Relaxed structures: Ga5Al3N8

In Ga5Al3N8, every Al atom was replaced by Sc or In. Each began in the structure of Ga5Al3N8, and the atoms and the lattice relaxed within its symmetry.

Ga5Al3N8 (P3m1), relaxed in r2SCAN:
{"group": "P3m1", "cell": {"a": 3.154, "c": 20.456}, "sites": [["Al", "1b", "1/3", "2/3", 0.5001], ["Al", "1b", "1/3", "2/3", 0.9971], ["Al", "1c", "2/3", "1/3", 0.8761], ["Ga", "1b", "1/3", "2/3", 0.2489], ["Ga", "1b", "1/3", "2/3", 0.752], ["Ga", "1c", "2/3", "1/3", 0.1217], ["Ga", "1c", "2/3", "1/3", 0.3762], ["Ga", "1c", "2/3", "1/3", 0.6248], ["N", "1b", "1/3", "2/3", 0.0896], ["N", "1b", "1/3", "2/3", 0.3445], ["N", "1b", "1/3", "2/3", 0.5927], ["N", "1b", "1/3", "2/3", 0.848], ["N", "1c", "2/3", "1/3", 0.2173], ["N", "1c", "2/3", "1/3", 0.4721], ["N", "1c", "2/3", "1/3", 0.7203], ["N", "1c", "2/3", "1/3", 0.9686]]}

Ga5Al3N8 (P3m1), relaxed in r2SCAN+rVV10:
{"group": "P3m1", "cell": {"a": 3.148, "c": 20.422}, "sites": [["Al", "1b", "1/3", "2/3", 0.5001], ["Al", "1b", "1/3", "2/3", 0.9972], ["Al", "1c", "2/3", "1/3", 0.876], ["Ga", "1b", "1/3", "2/3", 0.2489], ["Ga", "1b", "1/3", "2/3", 0.752], ["Ga", "1c", "2/3", "1/3", 0.1218], ["Ga", "1c", "2/3", "1/3", 0.3762], ["Ga", "1c", "2/3", "1/3", 0.6248], ["N", "1b", "1/3", "2/3", 0.0897], ["N", "1b", "1/3", "2/3", 0.3445], ["N", "1b", "1/3", "2/3", 0.5927], ["N", "1b", "1/3", "2/3", 0.8479], ["N", "1c", "2/3", "1/3", 0.2174], ["N", "1c", "2/3", "1/3", 0.4721], ["N", "1c", "2/3", "1/3", 0.7203], ["N", "1c", "2/3", "1/3", 0.9686]]}

Ga5Sc3N8 (P3m1), relaxed in r2SCAN:
{"group": "P3m1", "cell": {"a": 3.297, "c": 21.246}, "sites": [["Ga", "1b", "1/3", "2/3", 0.2519], ["Ga", "1b", "1/3", "2/3", 0.7446], ["Ga", "1c", "2/3", "1/3", 0.1323], ["Ga", "1c", "2/3", "1/3", 0.3717], ["Ga", "1c", "2/3", "1/3", 0.6251], ["N", "1b", "1/3", "2/3", 0.1042], ["N", "1b", "1/3", "2/3", 0.3444], ["N", "1b", "1/3", "2/3", 0.5969], ["N", "1b", "1/3", "2/3", 0.836], ["N", "1c", "2/3", "1/3", 0.2247], ["N", "1c", "2/3", "1/3", 0.4631], ["N", "1c", "2/3", "1/3", 0.7174], ["N", "1c", "2/3", "1/3", 0.9687], ["Sc", "1b", "1/3", "2/3", 0.0037], ["Sc", "1b", "1/3", "2/3", 0.4964], ["Sc", "1c", "2/3", "1/3", 0.8691]]}

Ga5Sc3N8 (P3m1), relaxed in PBEsol:
{"group": "P3m1", "cell": {"a": 3.29, "c": 21.186}, "sites": [["Ga", "1b", "1/3", "2/3", 0.2516], ["Ga", "1b", "1/3", "2/3", 0.745], ["Ga", "1c", "2/3", "1/3", 0.1316], ["Ga", "1c", "2/3", "1/3", 0.3719], ["Ga", "1c", "2/3", "1/3", 0.625], ["N", "1b", "1/3", "2/3", 0.1034], ["N", "1b", "1/3", "2/3", 0.3444], ["N", "1b", "1/3", "2/3", 0.5968], ["N", "1b", "1/3", "2/3", 0.8367], ["N", "1c", "2/3", "1/3", 0.2243], ["N", "1c", "2/3", "1/3", 0.4635], ["N", "1c", "2/3", "1/3", 0.7177], ["N", "1c", "2/3", "1/3", 0.9686], ["Sc", "1b", "1/3", "2/3", 0.0033], ["Sc", "1b", "1/3", "2/3", 0.4967], ["Sc", "1c", "2/3", "1/3", 0.8694]]}

Ga5Sc3N8 (P3m1), relaxed in r2SCAN+rVV10:
{"group": "P3m1", "cell": {"a": 3.29, "c": 21.199}, "sites": [["Ga", "1b", "1/3", "2/3", 0.2519], ["Ga", "1b", "1/3", "2/3", 0.7445], ["Ga", "1c", "2/3", "1/3", 0.1323], ["Ga", "1c", "2/3", "1/3", 0.3717], ["Ga", "1c", "2/3", "1/3", 0.625], ["N", "1b", "1/3", "2/3", 0.1043], ["N", "1b", "1/3", "2/3", 0.3444], ["N", "1b", "1/3", "2/3", 0.5969], ["N", "1b", "1/3", "2/3", 0.8359], ["N", "1c", "2/3", "1/3", 0.2247], ["N", "1c", "2/3", "1/3", 0.463], ["N", "1c", "2/3", "1/3", 0.7174], ["N", "1c", "2/3", "1/3", 0.9687], ["Sc", "1b", "1/3", "2/3", 0.0038], ["Sc", "1b", "1/3", "2/3", 0.4965], ["Sc", "1c", "2/3", "1/3", 0.8691]]}

Ga5In3N8 (P3m1), relaxed in r2SCAN+rVV10:
{"group": "P3m1", "cell": {"a": 3.303, "c": 21.704}, "sites": [["Ga", "1b", "1/3", "2/3", 0.2531], ["Ga", "1b", "1/3", "2/3", 0.7425], ["Ga", "1c", "2/3", "1/3", 0.1359], ["Ga", "1c", "2/3", "1/3", 0.3702], ["Ga", "1c", "2/3", "1/3", 0.6255], ["In", "1b", "1/3", "2/3", 0.0082], ["In", "1b", "1/3", "2/3", 0.4978], ["In", "1c", "2/3", "1/3", 0.87], ["N", "1b", "1/3", "2/3", 0.1082], ["N", "1b", "1/3", "2/3", 0.3426], ["N", "1b", "1/3", "2/3", 0.5978], ["N", "1b", "1/3", "2/3", 0.8309], ["N", "1c", "2/3", "1/3", 0.2254], ["N", "1c", "2/3", "1/3", 0.4586], ["N", "1c", "2/3", "1/3", 0.7149], ["N", "1c", "2/3", "1/3", 0.9685]]}

Ga5Sc3N8 (P3m1), held on the lattice of Ga5Al3N8, relaxed in r2SCAN:
{"group": "P3m1", "cell": {"a": 3.154, "c": 20.456}, "sites": [["Ga", "1b", "1/3", "2/3", 0.2516], ["Ga", "1b", "1/3", "2/3", 0.7439], ["Ga", "1c", "2/3", "1/3", 0.1322], ["Ga", "1c", "2/3", "1/3", 0.3712], ["Ga", "1c", "2/3", "1/3", 0.6246], ["N", "1b", "1/3", "2/3", 0.1049], ["N", "1b", "1/3", "2/3", 0.3442], ["N", "1b", "1/3", "2/3", 0.5973], ["N", "1b", "1/3", "2/3", 0.8352], ["N", "1c", "2/3", "1/3", 0.2247], ["N", "1c", "2/3", "1/3", 0.4625], ["N", "1c", "2/3", "1/3", 0.717], ["N", "1c", "2/3", "1/3", 0.9687], ["Sc", "1b", "1/3", "2/3", 0.005], ["Sc", "1b", "1/3", "2/3", 0.4974], ["Sc", "1c", "2/3", "1/3", 0.8697]]}

Ga5Sc3N8 (P3m1), held on the lattice of Ga5Al3N8, relaxed in PBEsol:
{"group": "P3m1", "cell": {"a": 3.156, "c": 20.467}, "sites": [["Ga", "1b", "1/3", "2/3", 0.2514], ["Ga", "1b", "1/3", "2/3", 0.7443], ["Ga", "1c", "2/3", "1/3", 0.1316], ["Ga", "1c", "2/3", "1/3", 0.3714], ["Ga", "1c", "2/3", "1/3", 0.6245], ["N", "1b", "1/3", "2/3", 0.1043], ["N", "1b", "1/3", "2/3", 0.3442], ["N", "1b", "1/3", "2/3", 0.5972], ["N", "1b", "1/3", "2/3", 0.8358], ["N", "1c", "2/3", "1/3", 0.2243], ["N", "1c", "2/3", "1/3", 0.4629], ["N", "1c", "2/3", "1/3", 0.7172], ["N", "1c", "2/3", "1/3", 0.9687], ["Sc", "1b", "1/3", "2/3", 0.0046], ["Sc", "1b", "1/3", "2/3", 0.4976], ["Sc", "1c", "2/3", "1/3", 0.87]]}

Ga5Sc3N8 (P3m1), held on the lattice of Ga5Al3N8, relaxed in r2SCAN+rVV10:
{"group": "P3m1", "cell": {"a": 3.148, "c": 20.422}, "sites": [["Ga", "1b", "1/3", "2/3", 0.2516], ["Ga", "1b", "1/3", "2/3", 0.7438], ["Ga", "1c", "2/3", "1/3", 0.1322], ["Ga", "1c", "2/3", "1/3", 0.3712], ["Ga", "1c", "2/3", "1/3", 0.6245], ["N", "1b", "1/3", "2/3", 0.105], ["N", "1b", "1/3", "2/3", 0.3442], ["N", "1b", "1/3", "2/3", 0.5973], ["N", "1b", "1/3", "2/3", 0.8352], ["N", "1c", "2/3", "1/3", 0.2247], ["N", "1c", "2/3", "1/3", 0.4625], ["N", "1c", "2/3", "1/3", 0.717], ["N", "1c", "2/3", "1/3", 0.9687], ["Sc", "1b", "1/3", "2/3", 0.0051], ["Sc", "1b", "1/3", "2/3", 0.4974], ["Sc", "1c", "2/3", "1/3", 0.8698]]}
